Computed properties of CaMgSn2P4 (I-4)

This crystal was built from CaMgSi2P4 (I-4) by replacing Si by Sn.

Method
Structure relaxed by HSE06 in the program VASP. Also run on that structure: r2SCAN+D3(BJ) (GPAW). Relaxed separately: r2SCAN (VASP) and the machine-learned potential PET-MAD-S 1.6+D3(BJ).

Computing times, on virtual CPUs of a shared Intel Xeon server
Method | k-points | One run
HSE06 (VASP) | 3×3×3 | not given
r2SCAN (VASP) | 5×5×5 | not given
r2SCAN+D3(BJ) (GPAW) | 5×5×5 | 12 min on 2 CPUs
DD-RSH-CAM (VASP) | 3×3×3 | not given
PET-MAD-S 1.6+D3(BJ) | n/a | under 1 s on 1 CPU
One run is the wall time to compute the 8-atom cell from scratch, at fixed geometry with those k-points, plus any analysis of its bands, orbitals and charges, which differs between methods. One run of DD-RSH-CAM (VASP) leaves out the run for its permittivity. Semilocal runs correct the energies, forces and stresses of HSE06 (VASP) for a coarse k-mesh, and a single run's time leaves them out.

The cell's proportions changed by 36% as it relaxed. The formation energy's elemental references include orthorhombic P. The HSE06 k-mesh is coarse, which can put its gap about 0.05 eV off.

Properties
Property | HSE06 | r2SCAN | PET-MAD-S 1.6+D3(BJ) | r2SCAN+D3(BJ)
Band gap (eV) | 2.00 | 1.59 | n/a | 1.64
Formation energy (eV/atom) | −0.424 | −0.462 | −0.473 | n/a
Volume per atom (Å³) | 26.83 | 26.89 | 26.50 | n/a
Bulk modulus (GPa) | n/a | n/a | 52 | n/a
Harmonic-mean electron mass (m_e) | 0.186 | 0.197 | n/a | n/a
Harmonic-mean hole mass (m_e) | 0.42 | 0.43 | n/a | n/a

In HSE06 the gap is direct; the valence edge is mainly P p; the conduction edge is mainly P s and Sn s.

Stability
At 0 K, PET-MAD-S 1.6+D3(BJ) finds no imaginary vibration in a supercell of 64 atoms.

Structure
{"space_group": "I-4 (No. 82)", "abc_angstrom": [6.19, 6.19, 11.205], "angles": [90, 90, 90], "sites": [["Mg", "2d", 0.5, 0, 0.25], ["Sn", "2b", 0, 0, 0.5], ["Sn", "2c", 0, 0.5, 0.25], ["P", "8g", 0.2653, 0.2745, 0.1325], ["Ca", "2a", 0, 0, 0]]}

Ca has 4 P at 2.79 Å; Mg has 4 P at 2.59 Å; Sn has 4 P at 2.50 to 2.53 Å.